Relaxed structures: Lu3PdNi2

Biaxial strain was applied to Lu3PdNi2 in the (100) plane. Positive strain is tensile. The atoms and the rest of the lattice relaxed, so that the only stress is the imposed one.

Lu3PdNi2 (P4/mmm), relaxed in HSE06:
{"group": "P4/mmm", "cell": {"a": 3.345, "c": 10.099}, "sites": [["Lu", "1a", 0, 0, 0], ["Lu", "2g", 0, 0, 0.325], ["Ni", "2h", 0.5, 0.5, 0.1635], ["Pd", "1d", 0.5, 0.5, 0.5]]}

Lu3PdNi2 (P4/mmm), -2% biaxial strain in the (100) plane, relaxed in r2SCAN:
{"group": "Pmmm", "cell": {"a": 3.241, "b": 3.372, "c": 9.857}, "sites": [["Lu", "1a", 0, 0, 0], ["Lu", "2q", 0, 0, 0.3239], ["Ni", "2t", 0.5, 0.5, 0.1632], ["Pd", "1h", 0.5, 0.5, 0.5]]}

Lu3PdNi2 (P4/mmm), -2% biaxial strain in the (100) plane, relaxed in PBEsol:
{"group": "Pmmm", "cell": {"a": 3.217, "b": 3.35, "c": 9.779}, "sites": [["Lu", "1a", 0, 0, 0], ["Lu", "2q", 0, 0, 0.324], ["Ni", "2t", 0.5, 0.5, 0.1634], ["Pd", "1h", 0.5, 0.5, 0.5]]}

Lu3PdNi2 (P4/mmm), -2% biaxial strain in the (100) plane, relaxed in r2SCAN+rVV10:
{"group": "Pmmm", "cell": {"a": 3.225, "b": 3.356, "c": 9.811}, "sites": [["Lu", "1a", 0, 0, 0], ["Lu", "2q", 0, 0, 0.3238], ["Ni", "2t", 0.5, 0.5, 0.1632], ["Pd", "1h", 0.5, 0.5, 0.5]]}

Lu3PdNi2 (P4/mmm), -2% biaxial strain in the (100) plane, relaxed in HSE06:
{"group": "Pmmm", "cell": {"a": 3.278, "b": 3.388, "c": 9.9}, "sites": [["Lu", "1a", 0, 0, 0], ["Lu", "2q", 0, 0, 0.325], ["Ni", "2t", 0.5, 0.5, 0.1637], ["Pd", "1h", 0.5, 0.5, 0.5]]}

Lu3PdNi2 (P4/mmm), -1% biaxial strain in the (100) plane, relaxed in r2SCAN:
{"group": "Pmmm", "cell": {"a": 3.274, "b": 3.34, "c": 9.958}, "sites": [["Lu", "1a", 0, 0, 0], ["Lu", "2q", 0, 0, 0.324], ["Ni", "2t", 0.5, 0.5, 0.1631], ["Pd", "1h", 0.5, 0.5, 0.5]]}

Lu3PdNi2 (P4/mmm), -1% biaxial strain in the (100) plane, relaxed in PBEsol:
{"group": "Pmmm", "cell": {"a": 3.25, "b": 3.317, "c": 9.879}, "sites": [["Lu", "1a", 0, 0, 0], ["Lu", "2q", 0, 0, 0.324], ["Ni", "2t", 0.5, 0.5, 0.1633], ["Pd", "1h", 0.5, 0.5, 0.5]]}

Lu3PdNi2 (P4/mmm), -1% biaxial strain in the (100) plane, relaxed in r2SCAN+rVV10:
{"group": "Pmmm", "cell": {"a": 3.258, "b": 3.324, "c": 9.911}, "sites": [["Lu", "1a", 0, 0, 0], ["Lu", "2q", 0, 0, 0.3239], ["Ni", "2t", 0.5, 0.5, 0.1631], ["Pd", "1h", 0.5, 0.5, 0.5]]}

Lu3PdNi2 (P4/mmm), -1% biaxial strain in the (100) plane, relaxed in HSE06:
{"group": "Pmmm", "cell": {"a": 3.312, "b": 3.368, "c": 10.001}, "sites": [["Lu", "1a", 0, 0, 0], ["Lu", "2q", 0, 0, 0.325], ["Ni", "2t", 0.5, 0.5, 0.1636], ["Pd", "1h", 0.5, 0.5, 0.5]]}

Lu3PdNi2 (P4/mmm), +1% biaxial strain in the (100) plane, relaxed in r2SCAN:
{"group": "Pmmm", "cell": {"a": 3.278, "b": 3.34, "c": 10.159}, "sites": [["Lu", "1a", 0, 0, 0], ["Lu", "2q", 0, 0, 0.3237], ["Ni", "2t", 0.5, 0.5, 0.1632], ["Pd", "1h", 0.5, 0.5, 0.5]]}

Lu3PdNi2 (P4/mmm), +1% biaxial strain in the (100) plane, relaxed in PBEsol:
{"group": "Pmmm", "cell": {"a": 3.252, "b": 3.315, "c": 10.078}, "sites": [["Lu", "1a", 0, 0, 0], ["Lu", "2q", 0, 0, 0.3239], ["Ni", "2t", 0.5, 0.5, 0.1633], ["Pd", "1h", 0.5, 0.5, 0.5]]}

Lu3PdNi2 (P4/mmm), +1% biaxial strain in the (100) plane, relaxed in r2SCAN+rVV10:
{"group": "Pmmm", "cell": {"a": 3.262, "b": 3.324, "c": 10.111}, "sites": [["Lu", "1a", 0, 0, 0], ["Lu", "2q", 0, 0, 0.3237], ["Ni", "2t", 0.5, 0.5, 0.1631], ["Pd", "1h", 0.5, 0.5, 0.5]]}

Lu3PdNi2 (P4/mmm), +1% biaxial strain in the (100) plane, relaxed in HSE06:
{"group": "Pmmm", "cell": {"a": 3.323, "b": 3.379, "c": 10.203}, "sites": [["Lu", "1a", 0, 0, 0], ["Lu", "2q", 0, 0, 0.3246], ["Ni", "2t", 0.5, 0.5, 0.1636], ["Pd", "1h", 0.5, 0.5, 0.5]]}

Lu3PdNi2 (P4/mmm), +2% biaxial strain in the (100) plane, relaxed in r2SCAN:
{"group": "Pmmm", "cell": {"a": 3.255, "b": 3.373, "c": 10.26}, "sites": [["Lu", "1a", 0, 0, 0], ["Lu", "2q", 0, 0, 0.3233], ["Ni", "2t", 0.5, 0.5, 0.1633], ["Pd", "1h", 0.5, 0.5, 0.5]]}

Lu3PdNi2 (P4/mmm), +2% biaxial strain in the (100) plane, relaxed in PBEsol:
{"group": "Pmmm", "cell": {"a": 3.227, "b": 3.348, "c": 10.178}, "sites": [["Lu", "1a", 0, 0, 0], ["Lu", "2q", 0, 0, 0.3235], ["Ni", "2t", 0.5, 0.5, 0.1635], ["Pd", "1h", 0.5, 0.5, 0.5]]}

Lu3PdNi2 (P4/mmm), +2% biaxial strain in the (100) plane, relaxed in r2SCAN+rVV10:
{"group": "Pmmm", "cell": {"a": 3.238, "b": 3.357, "c": 10.211}, "sites": [["Lu", "1a", 0, 0, 0], ["Lu", "2q", 0, 0, 0.3233], ["Ni", "2t", 0.5, 0.5, 0.1633], ["Pd", "1h", 0.5, 0.5, 0.5]]}

Lu3PdNi2 (P4/mmm), +2% biaxial strain in the (100) plane, relaxed in HSE06:
{"group": "Pmmm", "cell": {"a": 3.305, "b": 3.412, "c": 10.304}, "sites": [["Lu", "1a", 0, 0, 0], ["Lu", "2q", 0, 0, 0.3242], ["Ni", "2t", 0.5, 0.5, 0.1638], ["Pd", "1h", 0.5, 0.5, 0.5]]}

Lu3PdNi2 (P4/mmm), +2% biaxial strain in the (100) plane, other dimensions held, relaxed in r2SCAN:
{"group": "Pmmm", "cell": {"a": 3.307, "b": 3.373, "c": 10.26}, "sites": [["Lu", "1a", 0, 0, 0], ["Lu", "2q", 0, 0, 0.324], ["Ni", "2t", 0.5, 0.5, 0.1635], ["Pd", "1h", 0.5, 0.5, 0.5]]}

Lu3PdNi2 (P4/mmm), +2% biaxial strain in the (100) plane, other dimensions held, relaxed in PBEsol:
{"group": "Pmmm", "cell": {"a": 3.282, "b": 3.348, "c": 10.178}, "sites": [["Lu", "1a", 0, 0, 0], ["Lu", "2q", 0, 0, 0.3241], ["Ni", "2t", 0.5, 0.5, 0.1636], ["Pd", "1h", 0.5, 0.5, 0.5]]}

Lu3PdNi2 (P4/mmm), +2% biaxial strain in the (100) plane, other dimensions held, relaxed in r2SCAN+rVV10:
{"group": "Pmmm", "cell": {"a": 3.291, "b": 3.357, "c": 10.211}, "sites": [["Lu", "1a", 0, 0, 0], ["Lu", "2q", 0, 0, 0.324], ["Ni", "2t", 0.5, 0.5, 0.1634], ["Pd", "1h", 0.5, 0.5, 0.5]]}

Lu3PdNi2 (P4/mmm), +2% biaxial strain in the (100) plane, other dimensions held, relaxed in HSE06:
{"group": "Pmmm", "cell": {"a": 3.345, "b": 3.412, "c": 10.304}, "sites": [["Lu", "1a", 0, 0, 0], ["Lu", "2q", 0, 0, 0.3249], ["Ni", "2t", 0.5, 0.5, 0.1638], ["Pd", "1h", 0.5, 0.5, 0.5]]}
